Relaxed structures: Ti3AuAl2

One point defect at a time was put into Ti3AuAl2: Al-on-Au antisite; Ti-on-Au antisite; H interstitial. The perfect cell has 24 atoms. Its lattice was held, and the atoms relaxed.

A neutral Al-on-Au antisite in Ti3AuAl2 (P4/mmm), 24-atom cell, relaxed in r2SCAN:
{"group": "I4/mmm", "cell": {"a": 5.685, "c": 24.079}, "sites": [["Al", "2b", 0, 0, 0.5], ["Al", "4e", 0, 0, 0.1667], ["Al", "4e", 0, 0, 0.3331], ["Al", "8g", 0, 0.5, 0.1666], ["Au", "2a", 0, 0, 0], ["Au", "4c", 0, 0.5, 0], ["Ti", "8f", 0.25, 0.25, 0.25], ["Ti", "16m", 0.249, 0.249, 0.4149]]}

A neutral Al-on-Au antisite in Ti3AuAl2 (P4/mmm), 24-atom cell, relaxed in PBEsol:
{"group": "I4/mmm", "cell": {"a": 5.648, "c": 23.918}, "sites": [["Al", "2b", 0, 0, 0.5], ["Al", "4e", 0, 0, 0.1668], ["Al", "4e", 0, 0, 0.3331], ["Al", "8g", 0, 0.5, 0.1666], ["Au", "2a", 0, 0, 0], ["Au", "4c", 0, 0.5, 0], ["Ti", "8f", 0.25, 0.25, 0.25], ["Ti", "16m", 0.2493, 0.2493, 0.415]]}

A neutral Ti-on-Au antisite in Ti3AuAl2 (P4/mmm), 24-atom cell, relaxed in r2SCAN:
{"group": "I4/mmm", "cell": {"a": 5.685, "c": 24.079}, "sites": [["Al", "4e", 0, 0, 0.1666], ["Al", "4e", 0, 0, 0.3329], ["Al", "8g", 0, 0.5, 0.1669], ["Au", "2a", 0, 0, 0], ["Au", "4c", 0, 0.5, 0], ["Ti", "2b", 0, 0, 0.5], ["Ti", "8f", 0.25, 0.25, 0.25], ["Ti", "16m", 0.2472, 0.2472, 0.4149]]}

A neutral Ti-on-Au antisite in Ti3AuAl2 (P4/mmm), 24-atom cell, relaxed in PBEsol:
{"group": "I4/mmm", "cell": {"a": 5.648, "c": 23.918}, "sites": [["Al", "4e", 0, 0, 0.1663], ["Al", "4e", 0, 0, 0.3331], ["Al", "8g", 0, 0.5, 0.1668], ["Au", "2a", 0, 0, 0], ["Au", "4c", 0, 0.5, 0], ["Ti", "2b", 0, 0, 0.5], ["Ti", "8f", 0.25, 0.25, 0.25], ["Ti", "16m", 0.2474, 0.2474, 0.4155]]}

A neutral H interstitial in Ti3AuAl2 (P4/mmm), 24-atom cell, relaxed in r2SCAN:
{"group": "I4mm", "cell": {"a": 5.685, "c": 24.079}, "sites": [["Al", "2a", 0, 0, 0.1699], ["Al", "2a", 0, 0, 0.3365], ["Al", "2a", 0, 0, 0.6728], ["Al", "2a", 0, 0, 0.8361], ["Al", "4b", 0, 0.5, 0.1699], ["Al", "4b", 0, 0.5, 0.3365], ["Au", "2a", 0, 0, 0.0026], ["Au", "2a", 0, 0, 0.4975], ["Au", "4b", 0, 0.5, 0.0044], ["H", "2a", 0, 0, 0.5927], ["Ti", "8c", 0.2488, 0.2488, 0.0885], ["Ti", "8c", 0.2489, 0.2489, 0.9174], ["Ti", "8c", 0.2493, 0.2493, 0.2532]]}

A neutral H interstitial in Ti3AuAl2 (P4/mmm), 24-atom cell, relaxed in PBEsol:
{"group": "I4mm", "cell": {"a": 5.648, "c": 23.918}, "sites": [["Al", "2a", 0, 0, 0.17], ["Al", "2a", 0, 0, 0.3366], ["Al", "2a", 0, 0, 0.6729], ["Al", "2a", 0, 0, 0.8361], ["Al", "4b", 0, 0.5, 0.1699], ["Al", "4b", 0, 0.5, 0.3366], ["Au", "2a", 0, 0, 0.0028], ["Au", "2a", 0, 0, 0.4981], ["Au", "4b", 0, 0.5, 0.0041], ["H", "2a", 0, 0, 0.5916], ["Ti", "8c", 0.2486, 0.2486, 0.0883], ["Ti", "8c", 0.2489, 0.2489, 0.9177], ["Ti", "8c", 0.2492, 0.2492, 0.2533]]}
